Relaxed structures: InGa2AlSe6

Films of InGa2AlSe6 were cut with (001) or (110) faces. Each has the bulk's composition, and bare surfaces. Indices refer to the conventional cell of the ordered crystal (C2/c). The in-plane lattice was held at the bulk's, and all atoms relaxed.

InGa2AlSe6 (C2/c), relaxed in HSE06 (VASP):
{"group": "C2/c", "cell": {"a": 12.639, "b": 11.582, "c": 6.686, "beta": 102.57}, "sites": [["Al", "4e", 0, 0.3989, 0.75], ["Ga", "8f", 0.1907, 0.0929, 0.8016], ["In", "4e", 0, 0.2359, 0.25], ["Se", "8f", 0.1084, 0.4216, 0.1156], ["Se", "8f", 0.13, 0.2684, 0.6192], ["Se", "8f", 0.1302, 0.0788, 0.1139]]}

InGa2AlSe6 (C2/c), relaxed in PBEsol (GPAW):
{"group": "C2/c", "cell": {"a": 12.58, "b": 11.519, "c": 6.686, "beta": 102.38}, "sites": [["Al", "4e", 0, 0.4009, 0.75], ["Ga", "8f", 0.1896, 0.0935, 0.7938], ["In", "4e", 0, 0.2381, 0.25], ["Se", "8f", 0.1085, 0.4232, 0.1164], ["Se", "8f", 0.1294, 0.0816, 0.1096], ["Se", "8f", 0.1339, 0.2732, 0.6154]]}

InGa2AlSe6 (C2/c), relaxed in r2SCAN (VASP):
{"group": "C2/c", "cell": {"a": 12.651, "b": 11.585, "c": 6.696, "beta": 102.5}, "sites": [["Al", "4e", 0, 0.3991, 0.75], ["Ga", "8f", 0.1905, 0.0926, 0.8012], ["In", "4e", 0, 0.2361, 0.25], ["Se", "8f", 0.1089, 0.4217, 0.1155], ["Se", "8f", 0.1299, 0.0787, 0.1129], ["Se", "8f", 0.1307, 0.2683, 0.6198]]}

InGa2AlSe6 (C2/c), relaxed in LDA (VASP):
{"group": "C2/c", "cell": {"a": 12.446, "b": 11.406, "c": 6.628, "beta": 102.37}, "sites": [["Al", "4e", 0, 0.4009, 0.75], ["Ga", "8f", 0.1898, 0.0934, 0.7933], ["In", "4e", 0, 0.2371, 0.25], ["Se", "8f", 0.109, 0.4232, 0.1169], ["Se", "8f", 0.1294, 0.0806, 0.1076], ["Se", "8f", 0.135, 0.2729, 0.6161]]}

The (110) surface of InGa2AlSe6 (C2/c), 8.4 Å film, relaxed in HSE06 (VASP):
20
Lattice="6.6846 -0.0066 0 -1.3653 8.4595 0 0 0 20.5688" pbc="T T F"
Se 4.039 1.963 6.158
Se 5.29 5.593 6.902
Se 0.581 0.789 7.153
Ga 2.15 2.559 7.316
Ga 5.106 1.247 8.152
In 0.223 6.978 8.314
Se 1.865 4.413 8.639
Al 3.883 5.74 8.747
Se 2.576 7.765 9.179
Se 5.052 2.803 10.036
Se 5.594 6.19 10.533
Se 1.386 1.234 11.389
Al 0.079 3.259 11.822
Se 2.097 4.586 11.93
In 3.739 2.021 12.254
Ga -1.144 7.752 12.416
Ga 1.812 6.44 13.253
Se 3.38 8.21 13.416
Se 5.356 3.4 13.666
Se -0.077 7.036 14.41

The (110) surface of InGa2AlSe6 (C2/c), 8.4 Å film, relaxed in PBEsol (GPAW):
20
Lattice="6.6865 0.0037 0 -1.3527 8.4202 0 0 0 20.5688" pbc="T T F"
Se 3.913 1.807 6.182
Se 5.201 5.422 7.025
Se 0.469 0.554 7.171
Ga 1.998 2.362 7.368
Ga 4.98 1.045 8.17
In 0.202 6.776 8.406
Se 1.728 4.237 8.725
Al 3.885 5.395 8.979
Se 2.567 7.559 9.334
Se 5.007 2.869 9.875
Se 5.656 6.1 10.694
Se 1.41 1.406 11.235
Al 0.091 3.571 11.59
Se 2.249 4.728 11.844
In 3.775 2.189 12.163
Ga -1.004 7.92 12.399
Ga 1.979 6.603 13.2
Se 3.508 8.412 13.398
Se 5.462 3.547 13.544
Se 0.064 7.159 14.387

The (110) surface of InGa2AlSe6 (C2/c), 8.4 Å film, relaxed in r2SCAN (VASP):
20
Lattice="6.6956 -0.0039 0 -1.3642 8.4677 0 0 0 20.5688" pbc="T T F"
Se 4.036 1.956 6.175
Se 5.279 5.593 6.895
Se 0.58 0.784 7.163
Ga 2.146 2.55 7.334
Ga 5.114 1.243 8.162
In 0.226 6.959 8.312
Se 1.864 4.423 8.633
Al 3.882 5.762 8.747
Se 2.576 7.779 9.201
Se 5.073 2.813 10.03
Se 5.594 6.193 10.539
Se 1.396 1.23 11.368
Al 0.089 3.248 11.822
Se 2.108 4.587 11.935
In 3.745 2.051 12.256
Ga -1.142 7.767 12.406
Ga 1.825 6.46 13.235
Se 3.392 8.226 13.405
Se 5.389 3.413 13.674
Se -0.064 7.054 14.394

The (110) surface of InGa2AlSe6 (C2/c), 8.4 Å film, relaxed in LDA (VASP):
20
Lattice="6.6284 0.0046 0 -1.3399 8.3347 0 0 0 20.5688" pbc="T T F"
Se 3.849 1.798 6.249
Se 5.139 5.331 7.063
Se 0.435 0.551 7.2
Ga 1.948 2.328 7.412
Ga 4.917 1.027 8.198
In 0.192 6.705 8.407
Se 1.682 4.177 8.747
Al 3.841 5.304 9.018
Se 2.54 7.477 9.347
Se 4.959 2.834 9.877
Se 5.613 6.046 10.692
Se 1.404 1.398 11.222
Al 0.102 3.571 11.55
Se 2.262 4.699 11.822
In 3.752 2.17 12.161
Ga -0.974 7.848 12.37
Ga 1.995 6.548 13.157
Se 3.508 8.324 13.368
Se 5.433 3.549 13.506
Se 0.094 7.077 14.32
